Relaxed structures: Hf2Nb2C3

In Hf2Nb2C3, every C atom was replaced by B, Si or Ge. Each began in the structure of Hf2Nb2C3, and the atoms and the lattice relaxed within its symmetry.

Hf2Nb2C3 (C2/m), relaxed in PBEsol (GPAW):
{"group": "C2/m", "cell": {"a": 10.741, "b": 3.218, "c": 5.472, "beta": 103.12}, "sites": [["C", "2a", 0, 0, 0], ["C", "4i", 0.2495, 0.5, 0.2522], ["Hf", "4i", 0.1207, 0.5, 0.866], ["Nb", "4i", 0.1385, 0, 0.3578]]}

Hf2Nb2B3 (C2/m), relaxed in PBEsol (GPAW):
{"group": "C2/m", "cell": {"a": 10.84, "b": 3.379, "c": 5.624, "beta": 101.83}, "sites": [["B", "2a", 0, 0, 0], ["B", "4i", 0.2472, 0.5, 0.2623], ["Hf", "4i", 0.1211, 0.5, 0.8622], ["Nb", "4i", 0.133, 0, 0.3621]]}

Hf2Nb2Si3 (C2/m), relaxed in PBEsol (GPAW):
{"group": "C2/m", "cell": {"a": 13.112, "b": 3.66, "c": 5.168, "beta": 101.1}, "sites": [["Hf", "4i", 0.0819, 0.5, 0.7532], ["Nb", "4i", 0.1602, 0, 0.3428], ["Si", "2a", 0, 0, 0], ["Si", "4i", 0.2379, 0, 0.8457]]}

Hf2Nb2Ge3 (C2/m), relaxed in PBEsol (GPAW):
{"group": "C2/m", "cell": {"a": 10.63, "b": 3.62, "c": 7.006, "beta": 112.39}, "sites": [["Ge", "2a", 0, 0, 0], ["Ge", "4i", 0.1906, 0.5, 0.1886], ["Hf", "4i", 0.1026, 0.5, 0.7593], ["Nb", "4i", 0.1341, 0, 0.4238]]}

Hf2Nb2B3 (C2/m), held on the lattice of Hf2Nb2C3, relaxed in r2SCAN (VASP):
{"group": "C2/m", "cell": {"a": 10.798, "b": 3.235, "c": 5.507, "beta": 103.11}, "sites": [["B", "2a", 0, 0, 0], ["B", "4i", 0.247, 0.5, 0.2593], ["Hf", "4i", 0.1199, 0.5, 0.8566], ["Nb", "4i", 0.1316, 0, 0.3638]]}

Hf2Nb2B3 (C2/m), held on the lattice of Hf2Nb2C3, relaxed in PBEsol (GPAW):
{"group": "C2/m", "cell": {"a": 10.734, "b": 3.219, "c": 5.472, "beta": 103.07}, "sites": [["B", "2a", 0, 0, 0], ["B", "4i", 0.2463, 0.5, 0.2585], ["Hf", "4i", 0.1197, 0.5, 0.8544], ["Nb", "4i", 0.131, 0, 0.3654]]}
